Relaxed structures: FeCo7

A uniaxial stress strained FeCo7 along [100]. Positive strain is tensile. The atoms and the rest of the lattice relaxed, so that the only stress is the imposed one.

FeCo7 (P4/mmm), spin-polarized, relaxed in PBEsol (VASP):
{"group": "P4/mmm", "cell": {"a": 3.471, "c": 6.973}, "sites": [["Co", "1a", 0, 0, 0], ["Co", "1b", 0, 0, 0.5], ["Co", "1d", 0.5, 0.5, 0.5], ["Co", "4i", 0, 0.5, 0.2537], ["Fe", "1c", 0.5, 0.5, 0]]}

FeCo7 (P4/mmm), -0.5% uniaxial strain along [100], spin-polarized, relaxed in PBEsol (VASP):
{"group": "Pmmm", "cell": {"a": 3.454, "b": 3.478, "c": 6.986}, "sites": [["Co", "1d", 0.5, 0, 0.5], ["Co", "1e", 0, 0.5, 0], ["Co", "1g", 0, 0.5, 0.5], ["Co", "2q", 0, 0, 0.2537], ["Co", "2t", 0.5, 0.5, 0.2537], ["Fe", "1b", 0.5, 0, 0]]}

FeCo7 (P4/mmm), -1% uniaxial strain along [100], spin-polarized, relaxed in PBEsol (VASP):
{"group": "Pmmm", "cell": {"a": 3.436, "b": 3.486, "c": 6.998}, "sites": [["Co", "1d", 0.5, 0, 0.5], ["Co", "1e", 0, 0.5, 0], ["Co", "1g", 0, 0.5, 0.5], ["Co", "2q", 0, 0, 0.2537], ["Co", "2t", 0.5, 0.5, 0.2537], ["Fe", "1b", 0.5, 0, 0]]}

FeCo7 (P4/mmm), -1.5% uniaxial strain along [100], spin-polarized, relaxed in PBEsol (VASP):
{"group": "Pmmm", "cell": {"a": 3.419, "b": 3.493, "c": 7.011}, "sites": [["Co", "1d", 0.5, 0, 0.5], ["Co", "1e", 0, 0.5, 0], ["Co", "1g", 0, 0.5, 0.5], ["Co", "2q", 0, 0, 0.2537], ["Co", "2t", 0.5, 0.5, 0.2536], ["Fe", "1b", 0.5, 0, 0]]}

FeCo7 (P4/mmm), -1.5% uniaxial strain along [100], other dimensions held, spin-polarized, relaxed in PBEsol (VASP):
{"group": "Pmmm", "cell": {"a": 3.419, "b": 3.471, "c": 6.973}, "sites": [["Co", "1d", 0.5, 0, 0.5], ["Co", "1e", 0, 0.5, 0], ["Co", "1g", 0, 0.5, 0.5], ["Co", "2q", 0, 0, 0.2536], ["Co", "2t", 0.5, 0.5, 0.2535], ["Fe", "1b", 0.5, 0, 0]]}
